Relaxed structures: KLaTi2O6

One point defect at a time was put into KLaTi2O6: La-on-K antisite; La vacancy; K-on-La antisite. The perfect cell has 40 atoms. Its lattice was held, and the atoms relaxed.

KLaTi2O6 (Imm2), relaxed in r2SCAN+rVV10:
{"group": "Imm2", "cell": {"a": 5.507, "b": 7.764, "c": 5.522}, "sites": [["K", "2a", 0, 0, 0.0014], ["La", "2b", 0, 0.5, 0.0077], ["O", "2a", 0, 0, 0.4698], ["O", "2b", 0, 0.5, 0.5542], ["O", "8e", 0.2422, 0.2723, 0.2386], ["Ti", "4d", 0, 0.2491, 0.5063]]}

A neutral La-on-K antisite in KLaTi2O6 (Imm2), 40-atom cell, relaxed in r2SCAN:
{"group": "Fmm2", "cell": {"a": 11.044, "b": 15.57, "c": 11.067}, "sites": [["K", "4a", 0, 0, 0.9987], ["K", "8b", 0.25, 0.25, 0.2506], ["La", "4a", 0, 0, 0.4999], ["La", "8c", 0, 0.2496, 0.9972], ["La", "8d", 0.2498, 0, 0.248], ["O", "4a", 0, 0, 0.276], ["O", "4a", 0, 0, 0.7615], ["O", "8b", 0.25, 0.25, 0.0155], ["O", "8c", 0, 0.2496, 0.7226], ["O", "8d", 0.241, 0, 0.4718], ["O", "16e", 0.1184, 0.1345, 0.3819], ["O", "16e", 0.1226, 0.1346, 0.8778], ["O", "16e", 0.124, 0.1097, 0.6241], ["O", "16e", 0.1292, 0.1129, 0.1298], ["Ti", "8c", 0, 0.1248, 0.7519], ["Ti", "8c", 0, 0.1266, 0.248], ["Ti", "16e", 0.2482, 0.1262, 0.9995]]}

A neutral La-on-K antisite in KLaTi2O6 (Imm2), 40-atom cell, relaxed in PBEsol:
{"group": "Fmm2", "cell": {"a": 10.994, "b": 15.488, "c": 11.021}, "sites": [["K", "4a", 0, 0, 0.9986], ["K", "8b", 0.25, 0.25, 0.2507], ["La", "4a", 0, 0, 0.5], ["La", "8c", 0, 0.2493, 0.9966], ["La", "8d", 0.2499, 0, 0.2474], ["O", "4a", 0, 0, 0.2776], ["O", "4a", 0, 0, 0.7631], ["O", "8b", 0.25, 0.25, 0.017], ["O", "8c", 0, 0.2495, 0.72], ["O", "8d", 0.2406, 0, 0.4694], ["O", "16e", 0.118, 0.1355, 0.3824], ["O", "16e", 0.1223, 0.1355, 0.8781], ["O", "16e", 0.1242, 0.1083, 0.6243], ["O", "16e", 0.1297, 0.1117, 0.1303], ["Ti", "8c", 0, 0.1247, 0.7517], ["Ti", "8c", 0, 0.1265, 0.2483], ["Ti", "16e", 0.2485, 0.1261, 0.9995]]}

A neutral La-on-K antisite in KLaTi2O6 (Imm2), 40-atom cell, relaxed in r2SCAN+rVV10:
{"group": "Fmm2", "cell": {"a": 11.015, "b": 15.528, "c": 11.043}, "sites": [["K", "4a", 0, 0, 0.9986], ["K", "8b", 0.25, 0.25, 0.2506], ["La", "4a", 0, 0, 0.4999], ["La", "8c", 0, 0.2496, 0.9974], ["La", "8d", 0.25, 0, 0.2483], ["O", "4a", 0, 0, 0.2758], ["O", "4a", 0, 0, 0.7613], ["O", "8b", 0.25, 0.25, 0.0156], ["O", "8c", 0, 0.2496, 0.7228], ["O", "8d", 0.2411, 0, 0.4722], ["O", "16e", 0.1186, 0.1343, 0.3817], ["O", "16e", 0.1227, 0.1345, 0.8776], ["O", "16e", 0.124, 0.1099, 0.624], ["O", "16e", 0.1292, 0.1129, 0.1297], ["Ti", "8c", 0, 0.1249, 0.7519], ["Ti", "8c", 0, 0.1265, 0.2481], ["Ti", "16e", 0.2482, 0.1262, 0.9996]]}

A neutral La vacancy in KLaTi2O6 (Imm2), 40-atom cell, spin-polarized, relaxed in r2SCAN:
{"group": "Fmm2", "cell": {"a": 11.044, "b": 15.57, "c": 11.067}, "sites": [["K", "8c", 0, 0.2478, 0.0001], ["K", "8d", 0.25, 0, 0.7501], ["La", "4a", 0, 0, 0.5001], ["La", "8b", 0.25, 0.25, 0.2502], ["O", "4a", 0, 0, 0.2662], ["O", "4a", 0, 0, 0.734], ["O", "8b", 0.25, 0.25, 0.0001], ["O", "8c", 0, 0.25, 0.2501], ["O", "8d", 0.2339, 0, 0.5001], ["O", "16e", 0.1237, 0.1279, 0.6238], ["O", "16e", 0.1237, 0.1279, 0.3765], ["O", "16e", 0.132, 0.1304, 0.8681], ["O", "16e", 0.132, 0.1305, 0.1322], ["Ti", "8c", 0, 0.1224, 0.7557], ["Ti", "8c", 0, 0.1224, 0.2445], ["Ti", "16e", 0.2444, 0.1225, 0.0001]]}

A neutral La vacancy in KLaTi2O6 (Imm2), 40-atom cell, spin-polarized, relaxed in r2SCAN+rVV10:
{"group": "Fmm2", "cell": {"a": 11.015, "b": 15.528, "c": 11.043}, "sites": [["K", "8c", 0, 0.2478, 0.0001], ["K", "8d", 0.25, 0, 0.2501], ["La", "4a", 0, 0, 0.5], ["La", "8b", 0.25, 0.25, 0.2501], ["O", "4a", 0, 0, 0.2665], ["O", "4a", 0, 0, 0.7337], ["O", "8b", 0.25, 0.25, 0.0001], ["O", "8c", 0, 0.25, 0.2502], ["O", "8d", 0.2337, 0, 0.5002], ["O", "16e", 0.1237, 0.128, 0.3765], ["O", "16e", 0.1237, 0.1281, 0.6238], ["O", "16e", 0.1319, 0.1303, 0.8681], ["O", "16e", 0.132, 0.1303, 0.1322], ["Ti", "8c", 0, 0.1224, 0.7556], ["Ti", "8c", 0, 0.1224, 0.2445], ["Ti", "16e", 0.2444, 0.1225, 0.0001]]}

A neutral K-on-La antisite in KLaTi2O6 (Imm2), 40-atom cell, spin-polarized, relaxed in r2SCAN:
{"group": "Fmm2", "cell": {"a": 11.044, "b": 15.57, "c": 11.067}, "sites": [["K", "4a", 0, 0, 0.9987], ["K", "8c", 0, 0.2483, 0.9989], ["K", "8d", 0.2499, 0, 0.2491], ["La", "4a", 0, 0, 0.497], ["La", "8b", 0.25, 0.25, 0.2447], ["O", "4a", 0, 0, 0.2638], ["O", "4a", 0, 0, 0.7405], ["O", "8b", 0.25, 0.25, 0.006], ["O", "8c", 0, 0.2497, 0.2506], ["O", "8d", 0.2384, 0, 0.5012], ["O", "16e", 0.1234, 0.1271, 0.6256], ["O", "16e", 0.1237, 0.1272, 0.3786], ["O", "16e", 0.13, 0.1287, 0.1319], ["O", "16e", 0.1308, 0.1299, 0.871], ["Ti", "8c", 0, 0.1241, 0.7488], ["Ti", "8c", 0, 0.1241, 0.2448], ["Ti", "16e", 0.2482, 0.1241, 0.996]]}

A neutral K-on-La antisite in KLaTi2O6 (Imm2), 40-atom cell, spin-polarized, relaxed in PBEsol (doubtful):
{"group": "Fmm2", "cell": {"a": 10.994, "b": 15.488, "c": 11.021}, "sites": [["K", "4a", 0, 0, 0.999], ["K", "8c", 0, 0.2484, 0.9997], ["K", "8d", 0.2495, 0, 0.7494], ["La", "4a", 0, 0, 0.4949], ["La", "8b", 0.25, 0.25, 0.2506], ["O", "4a", 0, 0, 0.2573], ["O", "4a", 0, 0, 0.7329], ["O", "8b", 0.25, 0.25, 0.4928], ["O", "8c", 0, 0.2495, 0.254], ["O", "8d", 0.2379, 0, 0.5036], ["O", "16e", 0.1221, 0.1241, 0.3787], ["O", "16e", 0.1249, 0.1307, 0.6257], ["O", "16e", 0.13, 0.1277, 0.8707], ["O", "16e", 0.1313, 0.1315, 0.132], ["Ti", "8c", 0, 0.1243, 0.7492], ["Ti", "8c", 0, 0.1245, 0.2471], ["Ti", "16e", 0.2484, 0.1244, 0.9986]]}

A neutral K-on-La antisite in KLaTi2O6 (Imm2), 40-atom cell, spin-polarized, relaxed in r2SCAN+rVV10:
{"group": "Fmm2", "cell": {"a": 11.015, "b": 15.528, "c": 11.043}, "sites": [["K", "4a", 0, 0, 0.9995], ["K", "8c", 0, 0.2483, 0.9995], ["K", "8d", 0.25, 0, 0.2496], ["La", "4a", 0, 0, 0.4986], ["La", "8b", 0.25, 0.25, 0.2473], ["O", "4a", 0, 0, 0.263], ["O", "4a", 0, 0, 0.7398], ["O", "8b", 0.25, 0.25, 0.0034], ["O", "8c", 0, 0.2498, 0.2501], ["O", "8d", 0.2384, 0, 0.5005], ["O", "16e", 0.1235, 0.127, 0.6245], ["O", "16e", 0.1236, 0.1274, 0.3774], ["O", "16e", 0.1302, 0.1288, 0.1311], ["O", "16e", 0.1305, 0.1297, 0.8702], ["Ti", "8c", 0, 0.124, 0.7504], ["Ti", "8c", 0, 0.1241, 0.2464], ["Ti", "16e", 0.2481, 0.1241, 0.998]]}
